Relaxed structures: Ir2AuSi2

Films of Ir2AuSi2 with (101) faces were cut to different thicknesses. Each has the bulk's composition, and bare surfaces. Indices refer to the conventional cell of the ordered crystal (I4/mmm). The in-plane lattice was held at the bulk's, and all atoms relaxed.

The (101) surface of Ir2AuSi2 (I4/mmm), 3.5 Å film, relaxed in r2SCAN:
5
Lattice="6.2658 0.0067 0 -1.0747 3.5022 0 0 0 15.6535" pbc="T T F"
Ir 5.182 1.59 6.883
Si 3.394 2.957 6.902
Au 1.079 0.331 7.827
Si 3.955 1.214 8.752
Ir 2.167 2.581 8.771

The (101) surface of Ir2AuSi2 (I4/mmm), 3.5 Å film, relaxed in PBEsol:
5
Lattice="6.2271 0.0021 0 -1.0705 3.4888 0 0 0 15.6535" pbc="T T F"
Ir 5.161 1.584 6.882
Si 3.359 2.939 6.893
Au 1.072 0.329 7.827
Si 3.942 1.209 8.76
Ir 2.139 2.565 8.771

The (101) surface of Ir2AuSi2 (I4/mmm), 6.9 Å film, relaxed in r2SCAN:
10
Lattice="6.2658 0.0067 0 -1.0747 3.5022 0 0 0 19.1283" pbc="T T F"
Ir 5.306 1.628 6.655
Si 3.506 2.992 6.839
Au 1.096 0.336 8.041
Si 4.317 1.325 8.677
Ir 2.38 2.646 8.888
Ir -0.218 1.849 10.241
Si 4.11 3.177 10.451
Au 2.14 0.657 11.088
Si 4.922 1.51 12.289
Ir 3.121 2.874 12.473

The (101) surface of Ir2AuSi2 (I4/mmm), 6.9 Å film, relaxed in PBEsol:
10
Lattice="6.2271 0.0021 0 -1.0705 3.4888 0 0 0 19.1283" pbc="T T F"
Ir 5.312 1.63 6.666
Si 3.489 2.979 6.835
Au 1.047 0.321 8.106
Si 4.297 1.318 8.679
Ir 2.344 2.628 8.878
Ir -0.199 1.848 10.25
Si 4.075 3.159 10.449
Au 2.169 0.665 11.023
Si 4.883 1.498 12.293
Ir 3.06 2.848 12.462

The (101) surface of Ir2AuSi2 (I4/mmm), 10.4 Å film, relaxed in r2SCAN:
15
Lattice="6.2658 0.0067 0 -1.0747 3.5022 0 0 0 22.603" pbc="T T F"
Ir 5.165 1.585 6.65
Si 3.362 2.947 6.884
Au 1.123 0.345 7.885
Si 4.226 1.297 8.694
Ir 2.331 2.631 9.019
Ir -0.164 1.866 9.997
Si 4.188 3.201 10.422
Au 2.157 0.662 11.302
Si 5.318 1.632 12.181
Ir 3.405 2.961 12.606
Ir 0.91 2.195 13.584
Si 0.089 0.027 13.909
Au 3.192 0.979 14.718
Si -0.121 1.879 15.719
Ir 4.342 3.248 15.953

The (101) surface of Ir2AuSi2 (I4/mmm), 10.4 Å film, relaxed in PBEsol:
15
Lattice="6.2271 0.0021 0 -1.0705 3.4888 0 0 0 22.603" pbc="T T F"
Ir 5.153 1.581 6.663
Si 3.332 2.931 6.89
Au 1.093 0.336 7.925
Si 4.198 1.288 8.702
Ir 2.298 2.614 9.028
Ir -0.148 1.863 10.001
Si 4.159 3.185 10.424
Au 2.144 0.658 11.302
Si 5.285 1.622 12.179
Ir 3.365 2.941 12.602
Ir 0.919 2.191 13.575
Si 0.089 0.027 13.901
Au 3.194 0.98 14.678
Si -0.115 1.873 15.713
Ir 4.291 3.225 15.94
